Relaxed structures: NbAs

Films of NbAs with (100) faces were cut to different thicknesses. Each has the bulk's composition, and bare surfaces. The in-plane lattice was held at the bulk's, and all atoms relaxed.

The (100) surface of NbAs (I41md), 3.5 Å film, relaxed in PBE (Quantum ESPRESSO):
8
Lattice="11.7573 0 0 0 3.4769 0 0 0 14.7369" pbc="T T F"
As 7.611 0 4.872
Nb 8.709 1.738 6.516
Nb 6.45 0 7.074
As 10.559 0 7.124
As 4.68 1.738 7.612
Nb 0.571 1.738 7.663
Nb 2.83 0 8.22
As 1.732 1.738 9.865

The (100) surface of NbAs (I41md), 5.2 Å film, relaxed in PBE (Quantum ESPRESSO):
12
Lattice="11.7573 0 0 0 3.4769 0 0 0 16.4737" pbc="T T F"
Nb 2.82 0 6.424
As 4.795 1.738 6.394
As 7.672 0 6.496
Nb 0.372 1.738 6.811
Nb 5.783 0 8.237
As 10.712 0 8.237
As 2.399 1.738 8.237
Nb 8.624 1.738 8.237
Nb 0.372 1.738 9.663
As 7.672 0 9.978
Nb 2.82 0 10.05
As 4.795 1.738 10.08

The (100) surface of NbAs (I41md), 6.9 Å film, relaxed in PBE (Quantum ESPRESSO):
16
Lattice="11.7573 0 0 0 3.4769 0 0 0 18.2106" pbc="T T F"
As 7.692 0 6.285
As 4.662 1.738 6.378
Nb 0.412 1.738 6.745
Nb 2.748 0 6.812
Nb 8.865 1.738 7.915
Nb 5.803 0 8.04
As 10.913 0 8.215
As 2.047 1.738 8.617
As 7.925 0 9.593
As 5.035 1.738 9.996
Nb 11.682 1.738 10.171
Nb 2.987 0 10.296
Nb 8.627 1.738 11.399
Nb 6.291 0 11.466
As 10.541 0 11.832
As 1.814 1.738 11.925
